Computed properties of V12FeCoNi2 (Fm-3)

This crystal was derived from V6CoNi (Pm-3) by replacing 50% of the Co by Fe in an ordered pattern.

Structure relaxed by PBEsol in the program Quantum ESPRESSO. Also run on that structure: LAK (VASP). Relaxed separately: the machine-learned potential PET-OMat-S.

Computing times, on virtual CPUs of a shared server
Method | k-points | One run
PBEsol (Quantum ESPRESSO) | 6×6×6 | 3.9 min on 8 CPUs
LAK (VASP) | 6×6×6 | not given
PET-OMat-S | n/a | under 1 s on 1 CPU
One run is the wall time to compute the 16-atom cell from scratch, at fixed geometry with those k-points, plus any analysis of its bands, orbitals and charges, which differs between methods.

The density of states is a broadened average over interpolated bands, and can be 20% or more from the value at the Fermi level itself. The properties listed below are for a state with no moment on Co, Fe or Ni.

Property | Method and value
Formation energy (eV/atom) | PBEsol gives −0.198, PET-OMat-S gives −0.170
Volume per atom (Å³) | PBEsol gives 12.14, PET-OMat-S gives 12.62
Bulk modulus (GPa) | PET-OMat-S gives 190
Density of states within 0.4 eV of E_F (states/eV per atom) | PBEsol gives 1.01, LAK gives 0.87

It has no band gap in PBEsol, and the states at the Fermi level are mainly V d.

At 0 K, PET-OMat-S finds no imaginary vibration at the zone centre.

The crystal is cubic (Fm-3). Its primitive cell in extended XYZ format, in Å:
16
Lattice="0 -6.501 0 4.5969 3.2505 -3.2505 4.5969 3.2505 3.2505" pbc="T T T"
V 3.44 1.631 1.619
V 3.44 -1.631 -1.619
V 4.606 -0.807 2.443
V 4.588 2.443 -0.807
V 6.895 -0.812 0.824
V 2.298 -0.824 0.812
V 5.754 -1.619 -1.631
V 5.754 1.619 1.631
V 4.606 0.807 -2.443
V 4.588 -2.443 0.807
V 2.298 0.824 -0.812
V 6.895 0.812 -0.824
Fe 2.298 -3.251 0
Co 6.895 3.251 0
Ni 0 0 0
Ni 4.597 0 0